Relaxed structures: HgCl2

The crystal structure of HgCl2 was changed from Pnma to octahedral (1T) or fluorite. The composition was held, and the atoms and the lattice relaxed within each structure's symmetry.

HgCl2 (Pnma), relaxed in HSE06+D3 (VASP) (doubtful: two programs disagree under rev-vdW-DF2):
{"group": "Pnma", "cell": {"a": 12.86, "b": 6.171, "c": 4.425}, "sites": [["Cl", "4c", 0.0083, 0.25, 0.7146], ["Cl", "4c", 0.229, 0.25, 0.1408], ["Hg", "4c", 0.1305, 0.75, 0.9608]]}

HgCl2 (Pnma), relaxed in rev-vdW-DF2 (Quantum ESPRESSO) (doubtful: two programs disagree under rev-vdW-DF2):
{"group": "Pnma", "cell": {"a": 12.663, "b": 6.035, "c": 4.324}, "sites": [["Cl", "4c", 0.0165, 0.25, 0.7028], ["Cl", "4c", 0.2286, 0.25, 0.1345], ["Hg", "4c", 0.1268, 0.75, 0.9639]]}

HgCl2 (Pnma), relaxed in r2SCAN+D3(BJ) (VASP) (doubtful: two programs disagree under rev-vdW-DF2):
{"group": "Pnma", "cell": {"a": 12.692, "b": 5.894, "c": 4.299}, "sites": [["Cl", "4c", 0.0153, 0.25, 0.7079], ["Cl", "4c", 0.2319, 0.25, 0.1156], ["Hg", "4c", 0.1257, 0.75, 0.9511]]}

HgCl2 (P-3m1), unstable to distortion according to a learned potential, relaxed in HSE06+D3 (VASP) (doubtful: two programs disagree under rev-vdW-DF2):
{"group": "P-3m1", "cell": {"a": 3.94, "c": 5.887}, "sites": [["Cl", "2d", "1/3", "2/3", 0.2433], ["Hg", "1a", 0, 0, 0]]}

HgCl2 (P-3m1), unstable to distortion according to a learned potential, relaxed in rev-vdW-DF2 (Quantum ESPRESSO) (doubtful: two programs disagree under rev-vdW-DF2):
{"group": "P-3m1", "cell": {"a": 3.946, "c": 5.756}, "sites": [["Cl", "2d", "1/3", "2/3", 0.2556], ["Hg", "1a", 0, 0, 0]]}

HgCl2 (P-3m1), unstable to distortion according to a learned potential, relaxed in r2SCAN+D3(BJ) (VASP) (doubtful: two programs disagree under rev-vdW-DF2):
{"group": "P-3m1", "cell": {"a": 3.916, "c": 5.779}, "sites": [["Cl", "2d", "1/3", "2/3", 0.2529], ["Hg", "1a", 0, 0, 0]]}

HgCl2 (Fm-3m), unstable to distortion according to a learned potential, relaxed in HSE06+D3 (VASP):
{"group": "Fm-3m", "cell": {"a": 6.564}, "sites": [["Cl", "8c", 0.25, 0.25, 0.25], ["Hg", "4a", 0, 0, 0]]}

HgCl2 (Fm-3m), unstable to distortion according to a learned potential, relaxed in rev-vdW-DF2 (Quantum ESPRESSO):
{"group": "Fm-3m", "cell": {"a": 6.632}, "sites": [["Cl", "8c", 0.25, 0.25, 0.25], ["Hg", "4a", 0, 0, 0]]}

HgCl2 (Fm-3m), unstable to distortion according to a learned potential, relaxed in r2SCAN+D3(BJ) (VASP):
{"group": "Fm-3m", "cell": {"a": 6.585}, "sites": [["Cl", "8c", 0.25, 0.25, 0.25], ["Hg", "4a", 0, 0, 0]]}
